Trigonal LaYSiN2O2 from first principles

This crystal was derived from LaYCN2O2 (P3m1) by replacing C by Si.

How was it computed?
We optimised the atoms and lattice with plane-wave HSE06 in VASP, keeping the symmetry. We then ran RPA@r2SCAN (VASP) on the result. For comparison we relaxed it with r2SCAN (VASP).

Computing times, on virtual CPUs of a shared Intel Xeon server
Method | k-points | One run
HSE06 (VASP) | 4×4×2 | 6.8 min on 4 CPUs
r2SCAN (VASP) | 7×7×3 | 2.1 min on 1 CPU
LAK (VASP) | 7×7×3 | 3.1 min on 1 CPU
DD-r2SCANH (VASP) | 4×4×2 | 3.3 min on 4 CPUs
RPA@r2SCAN (VASP) | n/a | 49 min on 16 CPUs
One run is the wall time to compute the 7-atom cell from scratch, at fixed geometry with those k-points, plus any analysis of its bands, orbitals and charges, which differs between methods. One run of DD-r2SCANH (VASP) leaves out the run for its permittivity. Semilocal runs correct the energies, forces and stresses of HSE06 (VASP) for a coarse k-mesh, and a single run's time leaves them out. The RPA's time for a cell covers about twenty starts of its program, on the primitive cell and several k-meshes, which count as one run.

The RPA's numerical error is about 5 meV per atom in a crystal with a clear gap and 15 in one without, or at times three times that, so it doesn't resolve smaller differences. The HSE06 k-mesh is coarse, which can put its gap about 0.05 eV off.

Where are the atoms?
data_LaYSiN2O2
_symmetry_space_group_name_H-M 'P3m1'
_symmetry_Int_Tables_number 156
_cell_length_a 3.847
_cell_length_b 3.847
_cell_length_c 9.034
_cell_angle_alpha 90
_cell_angle_beta 90
_cell_angle_gamma 120
loop_
_atom_site_label
_atom_site_fract_x
_atom_site_fract_y
_atom_site_fract_z
Si1 0 0 0.6743
N1 0 0 0.4987
N2 0 0 0.85
O1 0.3333 0.6667 0.2858
O2 0.6667 0.3333 0.0965
Y1 0.6667 0.3333 0.3461
La1 0.3333 0.6667 0.0168

La has 3 N at 2.68 and 4 O at 2.33 to 2.43 Å; Y has 3 N at 2.61 and 4 O at 2.26 to 2.29 Å.

What does the calculation predict?
Property | HSE06 | r2SCAN | RPA@r2SCAN
Band gap (eV) | 2.18 | 1.37 | n/a
Formation energy (eV/atom) | −2.030 | −2.184 | −2.067
Volume per atom (Å³) | 16.54 | 16.62 | n/a
Harmonic-mean electron mass (m_e) | 0.495 | 0.476 | n/a
Harmonic-mean hole mass (m_e) | 1.64 | 1.75 | n/a

In HSE06 the gap is indirect; the conduction edge is mainly N p. MS-B86bl in the program VASP has no result, as it failed a test of convergence.

What is known of its stability?
At 0 K, the machine-learned potential SevenNet-0 finds it unstable against strain.